Relaxed structures: Ca8Mg2Rh

The outermost plane of Ca on both faces of a (001) film of Ca8Mg2Rh was replaced by Li, Sr or Ba. The film has 22 atoms in its cell. They relaxed, at the in-plane lattice that an earlier step gave it.

A (001) film of Ca8Mg2Rh, about 13 Å thick (on the ordered crystal's own axes), relaxed in PBEsol:
22
Lattice="9.7932 0 0 -1.6485 5.4378 0 0 0 25.0761" pbc="T T F"
Ca 3.398 1.03 6.596
Mg 7.143 2.165 7.554
Ca 4.538 4.344 7.754
Ca 0.862 3.23 7.89
Ca 7.924 5.371 8.516
Rh 2.356 0.714 9.082
Ca 4.876 1.478 9.853
Ca 8.332 2.526 10.842
Ca 2.309 3.669 10.8
Mg 5.6 4.666 11.157
Ca 1.483 0.449 11.738
Ca 5.767 1.748 13.338
Mg 0.001 2.969 13.919
Ca 7.062 5.109 14.234
Ca 3.292 3.967 14.276
Ca 2.374 0.72 15.224
Rh 4.893 1.483 15.994
Ca 7.47 2.264 16.56
Ca 4.739 4.405 17.186
Ca 1.063 3.291 17.322
Mg 0.106 0.032 17.522
Ca 3.851 1.168 18.48

A (001) film of Ca8Mg2Rh, about 13 Å thick (on the ordered crystal's own axes), relaxed in r2SCAN:
22
Lattice="9.7932 0 0 -1.6485 5.4378 0 0 0 25.0761" pbc="T T F"
Ca 3.357 1.018 6.457
Mg 7.157 2.17 7.425
Ca 4.545 4.347 7.599
Ca 0.857 3.229 7.836
Ca 7.9 5.363 8.488
Rh 2.356 0.714 9.022
Ca 4.901 1.486 9.747
Ca 8.332 2.526 10.84
Ca 2.334 3.676 10.771
Mg 5.601 4.667 11.13
Ca 1.522 0.461 11.749
Ca 5.728 1.736 13.327
Mg 0 2.969 13.946
Ca 7.062 5.11 14.236
Ca 3.266 3.959 14.305
Ca 2.348 0.712 15.329
Rh 4.894 1.483 16.054
Ca 7.494 2.272 16.588
Ca 4.744 4.407 17.24
Ca 1.056 3.289 17.477
Mg 0.092 0.028 17.651
Ca 3.892 1.18 18.619

A (001) film of Ca8Mg2Rh, about 13 Å thick (on the ordered crystal's own axes), with Li for the outermost Ca, relaxed in PBEsol:
22
Lattice="9.7932 0 0 -1.6485 5.4378 0 0 0 24.8834" pbc="T T F"
Li 3.489 1.058 6.873
Mg 7.282 2.207 7.521
Ca 4.621 4.37 7.471
Ca 0.986 3.268 7.7
Ca 8.003 5.395 8.51
Rh 2.366 0.717 9.114
Ca 4.92 1.491 9.64
Ca 2.355 3.683 10.642
Ca 8.423 2.553 10.796
Mg 5.63 4.675 10.941
Ca 1.579 0.479 11.76
Ca 5.671 1.719 13.123
Mg -0.029 2.96 13.943
Ca 6.971 5.082 14.087
Ca 3.245 3.953 14.242
Ca 2.329 0.706 15.244
Rh 4.883 1.48 15.769
Ca 7.391 2.24 16.374
Ca 4.615 4.368 17.183
Ca 0.979 3.266 17.413
Mg 8.112 5.428 17.362
Li 3.76 1.14 18.011

A (001) film of Ca8Mg2Rh, about 13 Å thick (on the ordered crystal's own axes), with Li for the outermost Ca, relaxed in r2SCAN:
22
Lattice="9.7932 0 0 -1.6485 5.4378 0 0 0 24.8834" pbc="T T F"
Li 3.449 1.046 6.787
Ca 4.637 4.374 7.31
Mg 7.305 2.214 7.393
Ca 0.986 3.268 7.629
Ca 7.993 5.392 8.469
Rh 2.375 0.72 9.062
Ca 4.946 1.499 9.543
Ca 2.37 3.687 10.608
Ca 8.426 2.554 10.78
Mg 5.637 4.677 10.919
Ca 1.598 0.485 11.776
Ca 5.651 1.713 13.107
Mg -0.036 2.958 13.965
Ca 6.968 5.081 14.104
Ca 3.231 3.948 14.276
Ca 2.304 0.698 15.34
Rh 4.874 1.478 15.821
Ca 7.401 2.244 16.414
Ca 4.614 4.368 17.255
Mg 8.089 5.421 17.49
Ca 0.964 3.261 17.573
Li 3.8 1.152 18.097

A (001) film of Ca8Mg2Rh, about 13 Å thick (on the ordered crystal's own axes), with Sr for the outermost Ca, relaxed in PBEsol:
22
Lattice="9.7932 0 0 -1.6485 5.4378 0 0 0 24.8834" pbc="T T F"
Sr 3.371 1.022 6.25
Mg 7.161 2.171 7.438
Ca 4.55 4.348 7.683
Ca 0.865 3.231 7.849
Ca 7.924 5.371 8.425
Rh 2.358 0.715 8.969
Ca 4.871 1.477 9.742
Ca 2.322 3.673 10.727
Ca 8.312 2.52 10.757
Mg 5.59 4.663 11.077
Ca 1.493 0.453 11.623
Ca 5.756 1.745 13.26
Mg 0.011 2.972 13.807
Ca 7.082 5.116 14.126
Ca 3.279 3.963 14.157
Ca 2.378 0.721 15.141
Rh 4.891 1.483 15.914
Ca 7.47 2.265 16.458
Ca 4.735 4.404 17.034
Ca 1.051 3.287 17.201
Mg 0.088 0.027 17.446
Sr 3.878 1.176 18.634

A (001) film of Ca8Mg2Rh, about 13 Å thick (on the ordered crystal's own axes), with Sr for the outermost Ca, relaxed in r2SCAN:
22
Lattice="9.7932 0 0 -1.6485 5.4378 0 0 0 24.8834" pbc="T T F"
Sr 3.324 1.008 6.088
Mg 7.181 2.177 7.298
Ca 4.562 4.352 7.518
Ca 0.87 3.233 7.795
Ca 7.901 5.364 8.397
Rh 2.356 0.714 8.916
Ca 4.9 1.485 9.628
Ca 8.32 2.522 10.75
Ca 2.349 3.681 10.695
Mg 5.596 4.665 11.041
Ca 1.531 0.464 11.64
Ca 5.718 1.734 13.243
Mg 0.005 2.97 13.842
Ca 7.074 5.113 14.134
Ca 3.252 3.955 14.189
Ca 2.349 0.712 15.256
Rh 4.893 1.483 15.967
Ca 7.492 2.271 16.486
Ca 4.731 4.403 17.089
Ca 1.039 3.284 17.365
Mg 0.068 0.021 17.585
Sr 3.925 1.19 18.796

A (001) film of Ca8Mg2Rh, about 13 Å thick (on the ordered crystal's own axes), with Ba for the outermost Ca, relaxed in PBEsol (doubtful: the pseudopotential, basis or grid may have caused an error):
22
Lattice="9.7932 0 0 -1.6485 5.4378 0 0 0 24.8834" pbc="T T F"
Ba 3.213 0.974 6.149
Mg 7.078 2.146 7.428
Ca 4.441 4.315 7.69
Ca 0.766 3.201 7.906
Ca 7.825 5.341 8.448
Rh 2.315 0.702 8.92
Ca 4.838 1.467 9.77
Ca 2.291 3.663 10.742
Ca 8.271 2.507 10.788
Mg 5.545 4.65 11.102
Ca 1.473 0.447 11.582
Ca 5.776 1.751 13.301
Mg 0.056 2.986 13.781
Ca 3.31 3.972 14.141
Ca 7.123 5.128 14.096
Ca 2.411 0.731 15.113
Rh 4.934 1.496 15.963
Ca 7.569 2.294 16.436
Ca 4.835 4.434 16.978
Ca 1.159 3.32 17.193
Mg 0.171 0.052 17.456
Ba 4.036 1.223 18.734

A (001) film of Ca8Mg2Rh, about 13 Å thick (on the ordered crystal's own axes), with Ba for the outermost Ca, relaxed in r2SCAN (doubtful: the pseudopotential, basis or grid may have caused an error):
22
Lattice="9.7932 0 0 -1.6485 5.4378 0 0 0 24.8834" pbc="T T F"
Ba 3.114 0.944 5.948
Mg 7.205 2.184 7.217
Ca 4.53 4.342 7.406
Ca 0.824 3.219 7.87
Ca 7.842 5.346 8.474
Rh 2.352 0.713 8.887
Ca 4.941 1.498 9.551
Ca 2.395 3.695 10.679
Ca 8.314 2.52 10.828
Mg 5.576 4.659 11.034
Ca 1.593 0.483 11.638
Ca 5.656 1.715 13.245
Mg 0.025 2.976 13.85
Ca 7.08 5.115 14.055
Ca 3.206 3.941 14.204
Ca 2.308 0.7 15.332
Rh 4.897 1.485 15.996
Ca 7.552 2.289 16.409
Ca 4.776 4.417 17.013
Ca 1.071 3.293 17.477
Mg 0.045 0.014 17.666
Ba 4.135 1.254 18.936
